Relaxed structures: Co2PtNi3

Superlattices of Co2PtNi3 and Co2PdNi3 were built with (0001) interfaces. Each has n planes of Pt and then n of Pd, and n was varied. Each stands free: its atoms and lattice relaxed, so the two kinds of layer share one in-plane lattice. The two pure crystals are given unstrained, in the same structure.

Co2PdNi3 (P3m1), spin-polarized, relaxed in PBEsol (VASP):
{"group": "P3m1", "cell": {"a": 2.524, "c": 12.208}, "sites": [["Co", "1a", 0, 0, 0.9991], ["Co", "1c", "2/3", "1/3", 0.322], ["Ni", "1b", "1/3", "2/3", 0.1615], ["Ni", "1b", "1/3", "2/3", 0.6783], ["Ni", "1c", "2/3", "1/3", 0.8397], ["Pd", "1a", 0, 0, 0.4995]]}
